Relaxed structures: CuAlSe2

In CuAlSe2, one Al atom in 7 was replaced by Zn, Cd or Pb. All runs used one cell of 28 atoms, in which the atoms and the lattice relaxed.

CuAlSe2 (R3m), relaxed in r2SCAN+SOC:
{"group": "R3m", "cell": {"a": 3.974, "c": 19.152}, "sites": [["Al", "3a", 0, 0, 0.5208], ["Cu", "3a", 0, 0, 0.0006], ["Se", "3a", 0, 0, 0.1342], ["Se", "3a", 0, 0, 0.6408]]}

CuAlSe2 (R3m), relaxed in HSE06:
{"group": "R3m", "cell": {"a": 3.99, "c": 19.306}, "sites": [["Al", "3a", 0, 0, 0.4787], ["Cu", "3a", 0, 0, 0.0001], ["Se", "3a", 0, 0, 0.3601], ["Se", "3a", 0, 0, 0.8646]]}

Zn substituting for Al in CuAlSe2 (R3m), 1 in 7, relaxed in r2SCAN:
{"group": "R3", "cell": {"a": 10.464, "c": 19.313}, "sites": [["Al", "9b", 0.0516, 0.8117, 0.7585], ["Al", "9b", 0.1389, 0.4268, 0.0909], ["Cu", "3a", 0, 0, 0.5713], ["Cu", "9b", 0.0462, 0.8096, 0.239], ["Cu", "9b", 0.1414, 0.4268, 0.5731], ["Se", "3a", 0, 0, 0.214], ["Se", "3a", 0, 0, 0.7065], ["Se", "9b", 0.0454, 0.8068, 0.3736], ["Se", "9b", 0.0474, 0.8102, 0.8787], ["Se", "9b", 0.1387, 0.4233, 0.7052], ["Se", "9b", 0.1439, 0.428, 0.211], ["Zn", "3a", 0, 0, 0.0926]]}

Zn substituting for Al in CuAlSe2 (R3m), 1 in 7, relaxed in PBEsol:
{"group": "R3", "cell": {"a": 10.407, "c": 19.152}, "sites": [["Al", "9b", 0.0518, 0.8116, 0.4727], ["Al", "9b", 0.1388, 0.4265, 0.8052], ["Cu", "3a", 0, 0, 0.2871], ["Cu", "9b", 0.0461, 0.8098, 0.9549], ["Cu", "9b", 0.1412, 0.4265, 0.2873], ["Se", "3a", 0, 0, 0.419], ["Se", "3a", 0, 0, 0.9282], ["Se", "9b", 0.0456, 0.807, 0.0861], ["Se", "9b", 0.0475, 0.81, 0.5943], ["Se", "9b", 0.14, 0.4249, 0.4178], ["Se", "9b", 0.1444, 0.4278, 0.9267], ["Zn", "3a", 0, 0, 0.8059]]}

Zn substituting for Al in CuAlSe2 (R3m), 1 in 7, relaxed in r2SCAN+SOC:
{"group": "R3", "cell": {"a": 10.464, "c": 19.314}, "sites": [["Al", "9b", 0.0455, 0.2399, 0.8615], ["Al", "9b", 0.1451, 0.7183, 0.1939], ["Cu", "3a", 0, 0, 0.7145], ["Cu", "9b", 0.048, 0.2399, 0.3793], ["Cu", "9b", 0.1429, 0.7129, 0.7134], ["Se", "3a", 0, 0, 0.0717], ["Se", "3a", 0, 0, 0.5792], ["Se", "9b", 0.0487, 0.2433, 0.2471], ["Se", "9b", 0.0493, 0.2387, 0.7414], ["Se", "9b", 0.1401, 0.7121, 0.5788], ["Se", "9b", 0.1436, 0.7141, 0.0737], ["Zn", "3a", 0, 0, 0.1931]]}

Zn substituting for Al in CuAlSe2 (R3m), 1 in 7, relaxed in HSE06:
{"group": "R3", "cell": {"a": 10.502, "c": 19.487}, "sites": [["Al", "9b", 0.0514, 0.812, 0.4732], ["Al", "9b", 0.1387, 0.4271, 0.8055], ["Cu", "3a", 0, 0, 0.2844], ["Cu", "9b", 0.0464, 0.8094, 0.9526], ["Cu", "9b", 0.1416, 0.4268, 0.2873], ["Se", "3a", 0, 0, 0.4219], ["Se", "3a", 0, 0, 0.9281], ["Se", "9b", 0.0451, 0.8065, 0.089], ["Se", "9b", 0.0475, 0.8104, 0.592], ["Se", "9b", 0.1376, 0.4217, 0.4204], ["Se", "9b", 0.1436, 0.4279, 0.9242], ["Zn", "3a", 0, 0, 0.8074]]}

Cd substituting for Al in CuAlSe2 (R3m), 1 in 7, relaxed in r2SCAN:
{"group": "R3", "cell": {"a": 10.515, "c": 19.451}, "sites": [["Al", "9b", 0.0508, 0.8136, 0.4735], ["Al", "9b", 0.138, 0.4295, 0.8048], ["Cd", "3a", 0, 0, 0.8091], ["Cu", "3a", 0, 0, 0.2824], ["Cu", "9b", 0.0463, 0.8073, 0.9537], ["Cu", "9b", 0.1412, 0.4251, 0.2849], ["Se", "3a", 0, 0, 0.4212], ["Se", "3a", 0, 0, 0.9393], ["Se", "9b", 0.043, 0.8035, 0.0892], ["Se", "9b", 0.0484, 0.8113, 0.5932], ["Se", "9b", 0.1286, 0.4101, 0.4174], ["Se", "9b", 0.1447, 0.4277, 0.9242]]}

Cd substituting for Al in CuAlSe2 (R3m), 1 in 7, relaxed in PBEsol:
{"group": "R3", "cell": {"a": 10.452, "c": 19.263}, "sites": [["Al", "9b", 0.051, 0.8134, 0.4733], ["Al", "9b", 0.1379, 0.4292, 0.8046], ["Cd", "3a", 0, 0, 0.8078], ["Cu", "3a", 0, 0, 0.2861], ["Cu", "9b", 0.0463, 0.8075, 0.9558], ["Cu", "9b", 0.141, 0.4246, 0.2847], ["Se", "3a", 0, 0, 0.419], ["Se", "3a", 0, 0, 0.9387], ["Se", "9b", 0.0432, 0.8037, 0.0871], ["Se", "9b", 0.0486, 0.8112, 0.5945], ["Se", "9b", 0.1299, 0.4118, 0.4154], ["Se", "9b", 0.1456, 0.4279, 0.9256]]}

Cd substituting for Al in CuAlSe2 (R3m), 1 in 7, relaxed in r2SCAN+SOC:
{"group": "R3", "cell": {"a": 10.515, "c": 19.453}, "sites": [["Al", "9b", 0.0507, 0.8136, 0.7592], ["Al", "9b", 0.1381, 0.4295, 0.0905], ["Cd", "3a", 0, 0, 0.0948], ["Cu", "3a", 0, 0, 0.5682], ["Cu", "9b", 0.0464, 0.8074, 0.2394], ["Cu", "9b", 0.1414, 0.4252, 0.5707], ["Se", "3a", 0, 0, 0.225], ["Se", "3a", 0, 0, 0.7069], ["Se", "9b", 0.043, 0.8035, 0.3749], ["Se", "9b", 0.0485, 0.8113, 0.8789], ["Se", "9b", 0.1287, 0.4101, 0.7031], ["Se", "9b", 0.1446, 0.4277, 0.2099]]}

Cd substituting for Al in CuAlSe2 (R3m), 1 in 7, relaxed in HSE06:
{"group": "R3", "cell": {"a": 10.553, "c": 19.662}, "sites": [["Al", "9b", 0.0502, 0.8138, 0.4741], ["Al", "9b", 0.1378, 0.4297, 0.8052], ["Cd", "3a", 0, 0, 0.8096], ["Cu", "3a", 0, 0, 0.2776], ["Cu", "9b", 0.0464, 0.8073, 0.9522], ["Cu", "9b", 0.1418, 0.4257, 0.2854], ["Se", "3a", 0, 0, 0.423], ["Se", "3a", 0, 0, 0.9386], ["Se", "9b", 0.0428, 0.8036, 0.0906], ["Se", "9b", 0.0485, 0.8115, 0.5923], ["Se", "9b", 0.1283, 0.4093, 0.419], ["Se", "9b", 0.1434, 0.4271, 0.9232]]}

Pb substituting for Al in CuAlSe2 (R3m), 1 in 7, relaxed in r2SCAN:
{"group": "R3", "cell": {"a": 10.609, "c": 19.585}, "sites": [["Al", "9b", 0.0346, 0.2313, 0.8633], ["Al", "9b", 0.1496, 0.7151, 0.1919], ["Cu", "3a", 0, 0, 0.7256], ["Cu", "9b", 0.0511, 0.243, 0.3817], ["Cu", "9b", 0.1405, 0.713, 0.7171], ["Pb", "3a", 0, 0, 0.1856], ["Se", "3a", 0, 0, 0.0445], ["Se", "3a", 0, 0, 0.5769], ["Se", "9b", 0.0501, 0.2393, 0.7443], ["Se", "9b", 0.0542, 0.445, 0.9174], ["Se", "9b", 0.1307, 0.7043, 0.576], ["Se", "9b", 0.1462, 0.7161, 0.0725]]}

Pb substituting for Al in CuAlSe2 (R3m), 1 in 7, relaxed in PBEsol:
{"group": "R3", "cell": {"a": 10.524, "c": 19.337}, "sites": [["Al", "9b", 0.0363, 0.2322, 0.8653], ["Al", "9b", 0.1509, 0.7179, 0.1934], ["Cu", "3a", 0, 0, 0.7172], ["Cu", "9b", 0.0522, 0.2442, 0.3828], ["Cu", "9b", 0.1404, 0.7133, 0.7146], ["Pb", "3a", 0, 0, 0.1767], ["Se", "3a", 0, 0, 0.034], ["Se", "3a", 0, 0, 0.5817], ["Se", "9b", 0.0509, 0.2383, 0.7442], ["Se", "9b", 0.0547, 0.2704, 0.2532], ["Se", "9b", 0.1294, 0.7065, 0.5792], ["Se", "9b", 0.1468, 0.717, 0.0723]]}

Pb substituting for Al in CuAlSe2 (R3m), 1 in 7, relaxed in r2SCAN+SOC:
{"group": "R3", "cell": {"a": 10.615, "c": 19.556}, "sites": [["Al", "9b", 0.0343, 0.2313, 0.8631], ["Al", "9b", 0.1494, 0.7148, 0.1919], ["Cu", "3a", 0, 0, 0.7254], ["Cu", "9b", 0.0508, 0.2429, 0.3817], ["Cu", "9b", 0.1401, 0.7131, 0.7161], ["Pb", "3a", 0, 0, 0.1875], ["Se", "3a", 0, 0, 0.0472], ["Se", "3a", 0, 0, 0.5768], ["Se", "9b", 0.0501, 0.2392, 0.744], ["Se", "9b", 0.0527, 0.4439, 0.9175], ["Se", "9b", 0.1309, 0.7039, 0.5762], ["Se", "9b", 0.1459, 0.7158, 0.0723]]}

Pb substituting for Al in CuAlSe2 (R3m), 1 in 7, relaxed in HSE06:
{"group": "R3", "cell": {"a": 10.664, "c": 19.76}, "sites": [["Al", "9b", 0.0332, 0.2305, 0.0048], ["Al", "9b", 0.1488, 0.7133, 0.3338], ["Cu", "3a", 0, 0, 0.8704], ["Cu", "9b", 0.0503, 0.2422, 0.5247], ["Cu", "9b", 0.1406, 0.7133, 0.8607], ["Pb", "3a", 0, 0, 0.3341], ["Se", "3a", 0, 0, 0.1946], ["Se", "3a", 0, 0, 0.7174], ["Se", "9b", 0.0493, 0.2392, 0.8873], ["Se", "9b", 0.0499, 0.4422, 0.0585], ["Se", "9b", 0.1317, 0.7031, 0.7174], ["Se", "9b", 0.1455, 0.7154, 0.2157]]}
